Computed properties of CuTlGeS4 (I-4)

This crystal was built from CuInGeS4 (I-4) by replacing In by Tl.

How was it computed?
We optimised the atoms and lattice with plane-wave PBEsol in our DFT code, keeping the symmetry. We then ran the hybrid HSE06 (VASP) on the result. For comparison we relaxed it with the machine-learned potential PET-OMat-S and r2SCAN (our DFT code).

Computing times, on virtual CPUs of a shared AMD EPYC server
Method | k-points | One run
PBEsol (our DFT code) | 6×6×6 | 28 s on 1 CPU
r2SCAN (our DFT code) | 6×6×6 | 31 s on 1 CPU
TASK (GPAW) | 6×6×6 | not given
HSE06 (VASP) | 3×3×3 | not given
DD-RSH-CAM (our DFT code) | 3×3×3 | 49 s on 1 CPU
PET-OMat-S | n/a | under 1 s on 1 CPU
One run is the wall time to compute the 7-atom cell from scratch, at fixed geometry with those k-points, plus any analysis of its bands, orbitals and charges, which differs between methods. One run of DD-RSH-CAM (our DFT code) leaves out the run for its permittivity.

Spin-orbit coupling is left out of the properties listed below, though the crystal holds Tl. The formation energy's elemental references include the S8 molecule.

Where are the atoms?
The crystal is tetragonal, I-4 (No. 82), with a = 5.599 Å, c = 10.007 Å. Its sites are S 8g (0.280, 0.267, 0.3624); Cu 2a (0, 0, 0); Ge 2d (1/2, 0, 1/4); Tl 2b (0, 0, 1/2). Tl has 4 S at 2.56 Å; Cu has 4 S at 2.26 Å; Ge has 4 S at 2.24 Å.

What is known of its stability?
At 0 K, PBEsol finds no imaginary vibration at the zone centre.

What does the calculation predict?
Property | PBEsol | HSE06 | PET-OMat-S | r2SCAN
Band gap (eV) | 0.54 | 1.55 | n/a | 0.76
Formation energy (eV/atom) | −0.298 | n/a | −0.275 | −0.377
Volume per atom (Å³) | 22.40 | n/a | 23.86 | 23.11
Bulk modulus (GPa) | 37 | n/a | 33 | 39
Harmonic-mean electron mass (m_e) | 0.132 | n/a | n/a | 0.177
Harmonic-mean hole mass (m_e) | 0.28 | n/a | n/a | 0.40
Shear modulus (GPa) | 19 | n/a | 18 | 19
Debye temperature from elasticity (K) | 230 | n/a | 224 | 235

In PBEsol the gap is direct; the valence edge is mainly S p and Cu d.